Relaxed structures: Sr2CaAu4Ga3

One point defect at a time was put into Sr2CaAu4Ga3: Sr vacancy; Ca interstitial. The perfect cell has 30 atoms. Its lattice was held, and the atoms relaxed.

Sr2CaAu4Ga3 (P-4m2), relaxed in r2SCAN:
{"group": "P-4m2", "cell": {"a": 4.545, "c": 11.24}, "sites": [["Au", "1c", 0.5, 0.5, 0.5], ["Au", "1d", 0, 0, 0.5], ["Au", "2g", 0, 0.5, 0.1576], ["Ca", "1a", 0, 0, 0], ["Ga", "1b", 0.5, 0.5, 0], ["Ga", "2g", 0, 0.5, 0.3844], ["Sr", "2g", 0, 0.5, 0.7255]]}

Sr2CaAu4Ga3 (P-4m2), relaxed in PBEsol:
{"group": "P-4m2", "cell": {"a": 4.497, "c": 11.191}, "sites": [["Au", "1c", 0.5, 0.5, 0.5], ["Au", "1d", 0, 0, 0.5], ["Au", "2g", 0, 0.5, 0.1568], ["Ca", "1a", 0, 0, 0], ["Ga", "1b", 0.5, 0.5, 0], ["Ga", "2g", 0, 0.5, 0.3834], ["Sr", "2g", 0, 0.5, 0.7262]]}

A neutral Sr vacancy in Sr2CaAu4Ga3 (P-4m2), 30-atom cell, relaxed in r2SCAN:
29
Lattice="4.5448 4.5448 0 -4.5448 9.0896 0 0 0 11.2399" pbc="T T T"
Ca 0.294 0.301 0.351
Ca -0.294 4.244 0.351
Au 2.272 4.545 1.629
Au -2.454 5.262 1.928
Au -2.091 8.372 1.928
Sr 0.314 6.887 3.11
Sr -0.314 11.292 3.11
Ga 2.272 4.545 4.189
Ga -2.181 4.568 4.356
Ga -2.364 9.066 4.356
Au 2.208 2.292 5.601
Au 0.077 4.509 5.58
Au 4.468 4.581 5.58
Au 2.336 6.798 5.601
Au -2.272 6.817 5.659
Au 0 9.09 5.673
Ga 0 2.272 6.925
Ga 0.021 6.783 6.899
Ga -0.021 11.396 6.899
Sr -2.251 4.513 8.129
Sr -2.294 9.122 8.129
Sr 2.272 4.545 8.153
Au 0 2.272 9.482
Au -0.024 6.642 9.501
Au 0.024 11.538 9.501
Ga 2.408 2.629 10.982
Ga 2.136 6.461 10.982
Ga -2.272 6.817 10.975
Ca 0 9.09 11.206

A neutral Sr vacancy in Sr2CaAu4Ga3 (P-4m2), 30-atom cell, relaxed in PBEsol:
29
Lattice="4.4966 4.4966 0 -4.4966 8.9933 0 0 0 11.1913" pbc="T T T"
Ca -0.29 4.218 0.351
Ca -4.206 9.272 0.351
Au 2.248 4.497 1.623
Au -2.431 5.218 1.911
Au -2.066 8.272 1.911
Sr 0.302 6.809 3.102
Sr -0.302 11.177 3.102
Ga 2.248 4.497 4.16
Ga -2.153 4.507 4.317
Ga -2.343 8.982 4.317
Au 2.178 2.272 5.579
Au 0.076 4.452 5.566
Au 4.421 4.541 5.566
Au -2.248 6.745 5.624
Au 2.318 6.721 5.579
Au 0 8.993 5.634
Ga 0 2.248 6.936
Ga 0.027 6.709 6.874
Ga -0.027 11.278 6.874
Sr -2.233 4.467 8.097
Sr 2.248 4.497 8.127
Sr -2.264 9.023 8.097
Au 0 2.248 9.471
Au -0.025 6.569 9.453
Au 0.025 11.418 9.453
Ga 2.368 2.6 10.929
Ga 2.129 6.393 10.929
Ga -2.248 6.745 10.911
Ca 0 8.993 11.155

A neutral Ca interstitial in Sr2CaAu4Ga3 (P-4m2), 30-atom cell, relaxed in r2SCAN:
31
Lattice="4.5448 4.5448 0 -4.5448 9.0896 0 0 0 11.2399" pbc="T T T"
Ca 0.416 4.083 0.037
Ca -0.002 9.04 0.049
Ca -0.053 13.4 0.012
Au -2.054 11.288 1.351
Au 2.46 8.705 1.699
Au 2.405 4.97 1.906
Ga -2.232 8.8 2.01
Sr 0.065 6.624 3.137
Sr 0.103 2.052 3.304
Sr 0.242 11.108 3.322
Ga -2.144 4.298 4.234
Ga 2.315 4.368 4.367
Ga -2.138 8.843 4.484
Au 0.055 4.362 5.616
Au -2.051 6.487 5.627
Au 2.297 6.643 5.642
Au -2.165 11.18 5.616
Au 0.033 13.382 5.637
Au 0.203 8.737 5.654
Ga 0.07 2.057 6.824
Ga 0.152 11.04 6.785
Ga 0.106 6.533 7.054
Sr -2.196 8.724 7.929
Sr 2.362 4.313 8.012
Sr -2.141 4.289 8.143
Au -0.158 1.991 9.344
Au 0.167 11.131 9.295
Au 0.365 6.563 9.565
Ga -2.264 10.851 10.168
Ca -2.044 6.557 11.181
Ga 2.371 6.746 11.184

A neutral Ca interstitial in Sr2CaAu4Ga3 (P-4m2), 30-atom cell, relaxed in PBEsol:
31
Lattice="4.4966 4.4966 0 -4.4966 8.9933 0 0 0 11.1913" pbc="T T T"
Ca 0.143 8.815 0.018
Ca 0.38 4.067 0.059
Ca -0.134 13.259 0.053
Au 2.442 2.603 1.69
Au 2.294 5.417 1.733
Au 2.436 8.539 1.776
Ga -2.159 8.931 1.882
Sr -0.085 6.557 3.18
Sr 0.058 1.952 3.343
Sr 0.366 10.874 3.277
Ga 2.315 4.177 3.992
Ga 2.397 8.63 4.35
Ga -2.179 8.771 4.438
Au 0.195 4.267 5.535
Au 2.263 6.344 5.559
Au -2.071 6.427 5.645
Au -2.11 11.084 5.555
Au -0.059 13.173 5.562
Au 0.145 8.637 5.663
Ga 0.08 1.976 6.752
Ga 0.142 10.918 6.832
Ga 0.098 6.42 6.979
Sr -2.078 4.171 8.023
Sr 2.351 4.187 8.045
Sr -2.217 8.727 7.955
Au 0.048 1.941 9.272
Au 0.088 10.993 9.33
Au 0.284 6.451 9.452
Ga -2.195 10.595 10.554
Ga 2.419 6.81 10.824
Ca -2.061 6.528 11.132
